Relaxed structures from a DFT study of P on Si's site in SiO2 (P3221)

They can include metastable forms and reference structures, such as a clean host or a free molecule. Learned potentials proposed many of the starting structures, and made any amorphous part.

A periodic cell (O48PSi23, charge -1), relaxed in r2SCAN:
72
Lattice="-4.9196 -8.521 0 -9.8392 0 0 0 0 -10.8317" pbc="T T T"
Si -6.08 -1.964 -10.784
O -6.971 -6.078 -10.327
O -11.921 -6.078 -10.235
O -4.577 -1.796 -10.23
O -9.526 -1.625 -10.177
O -9.401 -6.753 -9.754
O -4.555 -6.74 -9.671
O -2.118 -2.498 -9.705
O -7.084 -2.393 -9.603
Si -10.887 -6.681 -9.104
Si -6.039 -6.527 -9.087
Si -3.582 -2.277 -9.055
Si -8.526 -2.055 -8.964
O -11.223 -8.194 -8.678
O -6.558 -7.897 -8.407
O -4.064 -3.67 -8.399
O -9.09 -3.421 -8.305
O -10.766 -5.491 -7.98
O -6.061 -5.347 -7.986
O -3.534 -1.13 -7.924
O -8.448 -0.868 -7.877
P -12.454 -8.168 -7.262
Si -10 -4.272 -7.272
Si -5.029 -4.327 -7.27
Si -2.6 0 -7.261
O -8.406 -7.345 -6.609
O -11.059 -3.245 -6.598
O -5.89 -3.143 -6.594
O -6.507 -0.536 -6.313
O -4.148 -5.151 -6.208
O -9.03 -4.846 -6.099
O -1.745 -0.701 -6.089
O -13.614 -7.902 -5.898
Si -6.086 -1.896 -5.579
Si -8.504 -6.225 -5.451
Si -1.274 -2.103 -5.453
Si -13.496 -6.415 -5.304
O -11.994 -6.01 -4.804
O -7.055 -5.988 -4.772
O -9.684 -1.883 -4.776
O -4.682 -1.65 -4.806
O -7.143 -2.381 -4.453
O -9.514 -6.728 -4.295
O -2.303 -2.593 -4.303
O -4.58 -6.454 -3.968
Si -10.973 -6.477 -3.651
Si -8.551 -2.231 -3.705
Si -3.735 -2.253 -3.648
Si -6.115 -6.445 -3.534
O -6.581 -7.905 -3.015
O -11.48 -7.849 -2.974
O -8.938 -3.63 -2.992
O -4.347 -3.588 -2.985
O -8.459 -1.101 -2.55
O -10.873 -5.335 -2.501
O -3.556 -1.146 -2.484
O -6.199 -5.378 -2.318
Si -12.434 -8.514 -1.856
Si -2.617 0.001 -1.865
Si -5.161 -4.268 -1.759
Si -9.91 -4.217 -1.845
O -8.464 -7.339 -1.287
O -13.384 -7.412 -1.17
O -10.816 -3.05 -1.194
O -6.069 -3.16 -1.04
O -4.1 -4.908 -0.711
O -8.987 -4.841 -0.681
O -6.567 -0.639 -0.723
O -1.709 -0.598 -0.67
Si -8.456 -6.244 -0.098
Si -13.393 -6.273 -0.021
Si -10.953 -1.95 -0.016

A periodic cell (O48PSi23, charge +1), relaxed in HSE06:
72
Lattice="-4.9196 -8.521 0 -9.8392 0 0 0 0 -10.8317" pbc="T T T"
Si -1.156 -1.974 -10.819
O -7.111 -6.033 -10.193
O -4.608 -1.767 -10.199
O -12.038 -6.06 -10.139
O -9.545 -1.703 -10.143
O -9.564 -6.797 -9.674
O -4.649 -6.781 -9.683
O -7.063 -2.466 -9.659
O -2.147 -2.486 -9.656
Si -10.984 -6.476 -9.019
Si -6.105 -6.534 -9.042
Si -3.611 -2.258 -9.03
Si -8.515 -2.235 -9.044
O -6.612 -7.909 -8.38
O -4.127 -3.649 -8.4
O -11.501 -7.883 -8.282
O -9.026 -3.55 -8.302
O -10.891 -5.37 -7.868
O -6.023 -5.404 -7.893
O -3.572 -1.143 -7.862
O -8.375 -1.037 -7.878
Si -5.056 -4.294 -7.259
P -12.395 -8.519 -7.222
Si -9.977 -4.227 -7.183
Si -2.634 0.001 -7.221
O -13.295 -7.479 -6.569
O -8.492 -7.376 -6.583
O -10.944 -3.115 -6.552
O -5.97 -3.15 -6.576
O -6.587 -0.641 -6.16
O -4.108 -4.971 -6.137
O -1.695 -0.612 -6.061
O -9.05 -4.872 -6.04
Si -13.433 -6.287 -5.399
Si -8.531 -6.263 -5.412
Si -6.065 -2.046 -5.423
Si -1.186 -1.987 -5.401
O -11.981 -6.057 -4.783
O -7.066 -6.036 -4.788
O -9.568 -1.743 -4.761
O -4.645 -1.725 -4.769
O -4.625 -6.82 -4.301
O -7.118 -2.464 -4.303
O -9.526 -6.756 -4.243
O -2.192 -2.488 -4.25
Si -10.975 -6.515 -3.593
Si -6.074 -6.547 -3.625
Si -8.559 -2.247 -3.608
Si -3.64 -2.242 -3.6
O -11.501 -7.898 -2.964
O -6.602 -7.916 -2.973
O -9.046 -3.633 -2.958
O -4.167 -3.629 -2.983
O -10.935 -5.375 -2.458
O -5.974 -5.428 -2.471
O -8.455 -1.136 -2.449
O -3.566 -1.137 -2.436
Si -7.539 -8.52 -1.806
Si -5.07 -4.274 -1.811
Si -9.99 -4.246 -1.8
Si -7.517 0 -1.806
O -13.374 -7.382 -1.165
O -8.486 -7.379 -1.177
O -6.016 -3.145 -1.155
O -10.895 -3.09 -1.143
O -9.091 -4.89 -0.623
O -4.13 -4.887 -0.65
O -6.588 -0.624 -0.643
O -1.687 -0.604 -0.636
Si -8.56 -6.278 -0.01
Si -3.64 -6.275 -0.004
Si -6.058 -2.007 -0.017

A periodic cell (O48PSi23, net moment 1 μB), relaxed in HSE06:
72
Lattice="-4.9196 -8.521 0 -9.8392 0 0 0 0 -10.8317" pbc="T T T"
Si -13.427 -6.275 -10.818
Si -10.975 -1.976 -10.812
Si -6.075 -1.996 -10.805
O -7.015 -6.075 -10.271
O -11.962 -6.063 -10.181
O -4.601 -1.797 -10.2
O -9.545 -1.654 -10.136
O -9.46 -6.75 -9.711
O -2.137 -2.498 -9.66
O -4.577 -6.745 -9.631
O -7.085 -2.42 -9.62
Si -10.913 -6.569 -9.058
Si -6.063 -6.526 -9.052
Si -3.601 -2.267 -9.027
Si -8.518 -2.101 -8.976
O -11.297 -8.058 -8.501
O -6.575 -7.894 -8.373
O -4.092 -3.652 -8.366
O -9.059 -3.428 -8.253
O -10.819 -5.418 -7.925
O -6.055 -5.359 -7.94
O -3.558 -1.118 -7.9
O -8.373 -0.879 -7.899
Si -7.538 -8.516 -7.235
P -12.395 -8.27 -7.238
Si -5.053 -4.307 -7.248
Si -9.988 -4.238 -7.208
O -8.449 -7.357 -6.589
O -5.947 -3.147 -6.576
O -11.017 -3.201 -6.531
O -6.543 -0.583 -6.252
O -4.151 -5.078 -6.158
O -13.566 -7.771 -6.148
O -9.032 -4.86 -6.066
O -1.741 -0.67 -6.068
Si -6.093 -1.959 -5.503
Si -8.53 -6.247 -5.423
Si -1.254 -2.049 -5.403
Si -13.503 -6.366 -5.322
O -12.018 -6.039 -4.781
O -7.082 -6.018 -4.752
O -4.684 -1.697 -4.772
O -9.654 -1.79 -4.747
O -7.156 -2.4 -4.383
O -9.549 -6.743 -4.277
O -2.27 -2.54 -4.251
O -4.623 -6.629 -4.062
Si -10.995 -6.491 -3.617
Si -3.716 -2.262 -3.608
Si -8.572 -2.223 -3.646
Si -6.132 -6.5 -3.541
O -11.506 -7.864 -2.953
O -6.627 -7.928 -2.984
O -9.006 -3.618 -2.974
O -4.285 -3.632 -2.98
O -10.902 -5.353 -2.475
O -8.461 -1.11 -2.485
O -3.591 -1.165 -2.434
O -6.129 -5.411 -2.35
Si -12.435 -8.518 -1.812
Si -5.129 -4.288 -1.766
Si -9.941 -4.238 -1.817
Si -2.636 -0.027 -1.821
O -8.484 -7.385 -1.215
O -13.378 -7.411 -1.126
O -6.047 -3.165 -1.078
O -10.847 -3.099 -1.13
O -9.002 -4.877 -0.675
O -4.116 -4.911 -0.669
O -6.568 -0.639 -0.678
O -1.704 -0.63 -0.652
Si -8.485 -6.267 -0.059

A periodic cell (O48PSi23, charge -1), relaxed in HSE06:
72
Lattice="-4.9196 -8.521 0 -9.8392 0 0 0 0 -10.8317" pbc="T T T"
Si -13.371 -6.175 -10.775
Si -8.508 -6.221 -10.807
Si -6.148 -2.079 -10.767
Si -10.929 -1.953 -10.762
O -7.055 -5.973 -10.159
O -4.669 -1.842 -10.181
O -11.982 -5.868 -10.037
O -9.526 -1.679 -10.021
O -9.557 -6.739 -9.71
O -4.596 -6.694 -9.677
O -2.173 -2.437 -9.676
O -7.122 -2.507 -9.559
Si -6.044 -6.471 -9.012
O -9.282 -4.105 -8.972
Si -8.643 -2.6 -8.985
Si -3.623 -2.238 -9.025
Si -10.912 -6.36 -8.906
O -6.562 -7.856 -8.38
O -11.404 -7.796 -8.315
O -4.066 -3.619 -8.331
O -5.962 -5.354 -7.851
O -3.588 -1.054 -7.933
O -10.813 -5.384 -7.659
O -8.891 -2.499 -7.396
P -7.578 -0.016 -7.427
Si -7.535 -8.486 -7.252
Si -9.803 -4.047 -7.318
Si -5.018 -4.232 -7.185
O -13.252 -7.327 -6.659
O -8.434 -7.338 -6.586
O -5.914 -3.064 -6.554
O -11.033 -3.263 -6.488
O -8.841 -4.77 -6.175
O -6.618 -0.527 -6.202
O -1.713 -0.664 -6.128
O -4.127 -4.891 -6.02
Si -8.483 -6.156 -5.484
Si -1.232 -2.051 -5.454
Si -6.122 -1.888 -5.481
Si -13.403 -6.279 -5.435
O -7.029 -6.014 -4.785
O -12.011 -6.025 -4.698
O -9.688 -1.686 -4.708
O -4.721 -1.59 -4.728
O -7.164 -2.356 -4.352
O -4.601 -6.845 -4.33
O -9.503 -6.607 -4.304
O -2.284 -2.455 -4.284
Si -6.032 -6.551 -3.647
Si -10.931 -6.448 -3.593
Si -3.703 -2.16 -3.609
Si -8.586 -2.129 -3.644
O -6.575 -7.911 -2.979
O -9.012 -3.517 -2.953
O -4.264 -3.523 -2.96
O -11.356 -7.835 -2.878
O -5.912 -5.458 -2.463
O -10.888 -5.295 -2.464
O -8.442 -0.983 -2.509
O -3.544 -1.094 -2.407
Si -12.363 -8.471 -1.782
Si -7.481 -8.504 -1.783
Si -5.082 -4.26 -1.785
Si -9.914 -4.195 -1.807
O -8.389 -7.371 -1.109
O -13.221 -7.302 -1.088
O -6.099 -3.238 -1.065
O -10.811 -3.083 -1.075
O -8.93 -4.886 -0.754
O -4.066 -4.834 -0.667
O -6.609 -0.71 -0.639
O -1.593 -0.601 -0.649

A periodic cell (O48PSi23, charge +1), relaxed in DD-RSH-CAM:
72
Lattice="-4.9196 -8.521 0 -9.8392 0 0 0 0 -10.8317" pbc="T T T"
Si -1.166 -1.999 -10.816
O -12.103 -6.08 -10.075
O -7.179 -6.049 -10.134
O -4.673 -1.784 -10.143
O -9.605 -1.718 -10.086
O -9.632 -6.784 -9.722
O -4.714 -6.765 -9.738
O -7.129 -2.45 -9.709
O -2.208 -2.47 -9.708
Si -11.004 -6.458 -9.014
Si -6.12 -6.505 -9.04
Si -8.532 -2.204 -9.035
Si -3.625 -2.233 -9.029
O -6.593 -7.844 -8.326
O -4.108 -3.587 -8.342
O -11.484 -7.826 -8.222
O -9.007 -3.483 -8.245
O -5.979 -5.354 -7.946
O -10.842 -5.326 -7.924
O -3.527 -1.095 -7.914
O -8.333 -0.985 -7.93
Si -5.024 -4.294 -7.256
P -12.369 -8.519 -7.222
Si -9.945 -4.227 -7.186
Si -2.601 0.001 -7.222
O -13.253 -7.531 -6.516
O -8.446 -7.423 -6.53
O -10.899 -3.166 -6.498
O -5.921 -3.194 -6.52
O -4.089 -5.037 -6.195
O -6.569 -0.699 -6.222
O -9.031 -4.934 -6.099
O -1.675 -0.677 -6.116
Si -13.45 -6.317 -5.407
Si -8.545 -6.288 -5.414
Si -6.084 -2.064 -5.428
Si -1.202 -2.017 -5.402
O -12.047 -6.072 -4.732
O -7.127 -6.051 -4.735
O -9.633 -1.759 -4.706
O -4.713 -1.738 -4.72
O -4.684 -6.804 -4.357
O -7.184 -2.444 -4.367
O -9.59 -6.738 -4.298
O -2.26 -2.472 -4.308
Si -10.993 -6.487 -3.596
Si -6.085 -6.521 -3.627
Si -8.572 -2.219 -3.611
Si -3.659 -2.214 -3.604
O -6.582 -7.853 -2.92
O -11.483 -7.832 -2.908
O -9.026 -3.57 -2.908
O -4.152 -3.565 -2.928
O -5.925 -5.382 -2.528
O -10.889 -5.326 -2.513
O -8.408 -1.087 -2.508
O -3.521 -1.089 -2.492
Si -7.507 -8.52 -1.806
Si -5.038 -4.275 -1.809
Si -9.958 -4.245 -1.802
Si -7.486 0.001 -1.806
O -13.327 -7.43 -1.107
O -8.44 -7.428 -1.121
O -5.97 -3.194 -1.098
O -10.845 -3.136 -1.085
O -9.075 -4.954 -0.68
O -4.11 -4.951 -0.701
O -6.57 -0.69 -0.7
O -1.666 -0.667 -0.69
Si -8.579 -6.306 -0.006
Si -3.653 -6.302 0
Si -6.075 -2.035 -0.014

A periodic cell (O48PSi23, net moment 1 μB), relaxed in DD-RSH-CAM:
72
Lattice="-4.9196 -8.521 0 -9.8392 0 0 0 0 -10.8317" pbc="T T T"
Si -13.446 -6.301 -10.819
Si -10.989 -1.999 -10.807
Si -6.099 -2.024 -10.795
O -7.09 -6.083 -10.217
O -12.037 -6.067 -10.115
O -4.673 -1.81 -10.131
O -9.618 -1.658 -10.066
O -9.54 -6.741 -9.778
O -4.652 -6.737 -9.697
O -2.207 -2.488 -9.72
O -7.157 -2.387 -9.66
Si -10.936 -6.537 -9.057
Si -6.087 -6.496 -9.055
Si -3.618 -2.242 -9.023
Si -8.542 -2.056 -8.962
O -11.301 -7.996 -8.458
O -6.563 -7.822 -8.316
O -4.06 -3.592 -8.303
O -9.044 -3.352 -8.188
O -10.763 -5.369 -7.976
O -6.014 -5.3 -8.005
O -3.508 -1.073 -7.949
O -8.355 -0.82 -7.939
Si -5.01 -4.323 -7.252
Si -7.508 -8.515 -7.232
P -12.359 -8.294 -7.22
Si -9.949 -4.231 -7.208
O -8.406 -7.408 -6.527
O -10.965 -3.248 -6.476
O -5.871 -3.213 -6.496
O -6.509 -0.664 -6.329
O -4.131 -5.195 -6.249
O -13.458 -7.842 -6.093
O -9.006 -4.919 -6.122
O -1.714 -0.73 -6.126
Si -6.108 -1.992 -5.507
Si -8.543 -6.27 -5.421
Si -1.278 -2.077 -5.405
Si -13.506 -6.416 -5.335
O -12.074 -6.056 -4.73
O -7.145 -6.026 -4.699
O -9.744 -1.797 -4.669
O -4.769 -1.695 -4.704
O -7.244 -2.377 -4.47
O -9.606 -6.72 -4.325
O -2.36 -2.532 -4.328
O -4.687 -6.638 -4.143
Si -8.592 -2.185 -3.653
Si -11.004 -6.451 -3.616
Si -3.742 -2.233 -3.606
Si -6.143 -6.482 -3.546
O -6.605 -7.877 -2.938
O -11.469 -7.783 -2.882
O -4.282 -3.567 -2.923
O -8.976 -3.543 -2.918
O -8.402 -1.048 -2.556
O -10.859 -5.279 -2.542
O -3.54 -1.125 -2.486
O -6.076 -5.379 -2.396
Si -12.396 -8.51 -1.813
Si -5.104 -4.288 -1.757
Si -9.903 -4.229 -1.82
Si -2.599 -0.031 -1.822
O -8.438 -7.439 -1.165
O -13.325 -7.453 -1.078
O -10.782 -3.136 -1.071
O -6.008 -3.225 -1.002
O -4.098 -4.973 -0.721
O -8.979 -4.944 -0.743
O -6.554 -0.712 -0.735
O -1.678 -0.689 -0.703
Si -8.509 -6.297 -0.064

A periodic cell (O48PSi23, charge -1), relaxed in DD-RSH-CAM:
72
Lattice="-4.9196 -8.521 0 -9.8392 0 0 0 0 -10.8317" pbc="T T T"
Si -8.535 -6.251 -10.793
Si -13.39 -6.213 -10.774
Si -6.164 -2.101 -10.772
Si -10.951 -1.984 -10.767
O -7.132 -5.983 -10.094
O -4.742 -1.832 -10.116
O -12.057 -5.915 -9.971
O -9.597 -1.706 -9.974
O -9.63 -6.718 -9.746
O -4.674 -6.675 -9.744
O -2.247 -2.42 -9.742
O -7.195 -2.501 -9.627
Si -6.063 -6.433 -9.012
O -9.295 -4.106 -8.996
Si -8.671 -2.623 -9.009
Si -3.642 -2.191 -9.026
Si -10.941 -6.357 -8.896
O -6.532 -7.782 -8.315
O -4.051 -3.531 -8.277
O -11.38 -7.763 -8.238
O -3.531 -0.991 -7.989
O -5.912 -5.291 -7.911
O -10.803 -5.36 -7.696
O -8.872 -2.552 -7.431
P -7.539 -0.013 -7.399
Si -9.772 -4.066 -7.342
Si -7.49 -8.481 -7.246
Si -4.987 -4.216 -7.189
O -13.184 -7.37 -6.583
O -8.376 -7.389 -6.517
O -10.953 -3.297 -6.456
O -5.875 -3.101 -6.497
O -8.813 -4.832 -6.254
O -1.679 -0.73 -6.188
O -6.592 -0.581 -6.232
O -4.104 -4.942 -6.085
Si -8.499 -6.17 -5.491
Si -1.238 -2.082 -5.461
Si -6.139 -1.916 -5.473
Si -13.421 -6.29 -5.429
O -7.103 -6.004 -4.723
O -9.748 -1.726 -4.652
O -4.791 -1.615 -4.665
O -12.091 -6.022 -4.622
O -4.678 -6.815 -4.391
O -9.58 -6.575 -4.378
O -7.231 -2.351 -4.407
O -2.353 -2.446 -4.364
Si -6.052 -6.503 -3.645
Si -10.949 -6.408 -3.596
Si -8.597 -2.103 -3.64
Si -3.708 -2.134 -3.613
O -6.56 -7.819 -2.913
O -4.215 -3.458 -2.889
O -8.972 -3.441 -2.867
O -11.335 -7.757 -2.827
O -8.395 -0.913 -2.59
O -5.859 -5.388 -2.521
O -10.834 -5.234 -2.525
O -3.483 -1.037 -2.478
Si -12.331 -8.465 -1.795
Si -7.448 -8.496 -1.778
Si -5.029 -4.255 -1.78
Si -9.878 -4.193 -1.798
O -13.179 -7.357 -1.034
O -8.352 -7.433 -1.029
O -6.029 -3.284 -1.007
O -10.77 -3.138 -1.018
O -8.925 -4.961 -0.797
O -4.03 -4.9 -0.716
O -6.599 -0.785 -0.718
O -1.568 -0.667 -0.711

A periodic cell (O48PSi23, atomic moments summing to 0.6 μB), relaxed in r2SCAN:
72
Lattice="-4.9196 -8.521 0 -9.8392 0 0 0 0 -10.8317" pbc="T T T"
Si -3.648 -6.288 -10.798
Si -6.07 -2.023 -10.825
O -9.531 -1.889 -10.392
O -7.173 -5.981 -10.205
O -4.614 -1.778 -10.177
O -12.058 -6.122 -10.077
O -9.587 -6.825 -9.659
O -4.719 -6.731 -9.684
O -7.086 -2.483 -9.651
O -2.147 -2.503 -9.678
Si -8.582 -2.165 -9.123
Si -6.169 -6.48 -9.041
Si -3.605 -2.282 -9.018
Si -11.007 -6.569 -8.941
O -6.668 -7.864 -8.387
O -4.119 -3.675 -8.388
O -9.078 -3.46 -8.297
O -8.662 -0.764 -8.283
O -11.469 -7.949 -8.201
O -10.876 -5.386 -7.855
O -6.105 -5.334 -7.899
O -3.538 -1.175 -7.842
Si -5.075 -4.285 -7.233
Si -9.984 -4.214 -7.193
P -7.485 -0.248 -7.206
Si -2.629 -0.004 -7.208
O -13.297 -7.629 -6.555
O -8.488 -7.388 -6.557
O -10.984 -3.145 -6.516
O -5.905 -3.091 -6.527
O -4.145 -5.082 -6.173
O -9.023 -4.856 -6.06
O -1.663 -0.61 -6.057
O -6.385 -0.452 -5.931
Si -13.429 -6.415 -5.463
Si -8.517 -6.247 -5.414
Si -10.978 -1.984 -5.391
Si -5.987 -1.945 -5.382
O -11.986 -6.101 -4.83
O -7.042 -6.025 -4.795
O -9.483 -1.775 -4.82
O -4.521 -1.771 -4.746
O -4.608 -6.87 -4.292
O -9.505 -6.727 -4.229
O -7.026 -2.459 -4.246
O -2.079 -2.448 -4.163
Si -6.05 -6.555 -3.632
Si -10.988 -6.535 -3.632
Si -8.502 -2.254 -3.623
Si -3.558 -2.262 -3.554
O -6.63 -7.906 -2.972
O -4.088 -3.658 -2.953
O -11.491 -7.896 -2.937
O -9.043 -3.623 -2.95
O -10.976 -5.371 -2.514
O -5.935 -5.435 -2.471
O -8.468 -1.122 -2.471
O -3.572 -1.148 -2.388
Si -7.566 -8.494 -1.792
Si -5.031 -4.282 -1.799
Si -10.059 -4.232 -1.843
Si -7.527 -0.004 -1.796
O -11.057 -3.096 -1.27
O -8.519 -7.343 -1.189
O -13.391 -7.397 -1.138
O -5.988 -3.154 -1.15
O -9.212 -4.875 -0.618
O -4.094 -4.888 -0.631
O -6.595 -0.644 -0.642
O -1.716 -0.579 -0.616
Si -1.209 -2.01 -0.069
Si -8.63 -6.251 -0.003
